Relaxed structures: TiS2

In a sheet of TiS2, every S atom was replaced by O, Se or Te. Each began in the structure of TiS2, and the atoms and the in-plane lattice relaxed within its symmetry.

A sheet of TiO2, relaxed in LDA (GPAW):
3
Lattice="1.4697 -2.5456 0 1.4697 2.5456 0 0 0 15.3468" pbc="T T F"
O 1.47 -0.849 6.719
Ti 0 0 7.673
O 1.47 0.849 8.628

A sheet of TiSe2, relaxed in LDA (GPAW):
3
Lattice="1.7138 -2.9684 0 1.7138 2.9684 0 0 0 16.0353" pbc="T T F"
Se 1.714 -0.989 6.47
Ti 0 0 8.018
Se 1.714 0.989 9.565

A sheet of TiTe2, relaxed in LDA (GPAW):
3
Lattice="1.8085 -3.1324 0 1.8085 3.1323 0 0 0 16.3083" pbc="T T F"
Te 1.808 -1.044 6.414
Ti 0 0 8.154
Te 1.808 1.044 9.894

A sheet of TiSe2, held on the lattice of TiS2, relaxed in LDA (GPAW):
3
Lattice="1.6594 -2.8742 0 1.6594 2.8742 0 0 0 15.8587" pbc="T T F"
Se 1.659 -0.958 6.333
Ti 0 0 7.929
Se 1.659 0.958 9.526
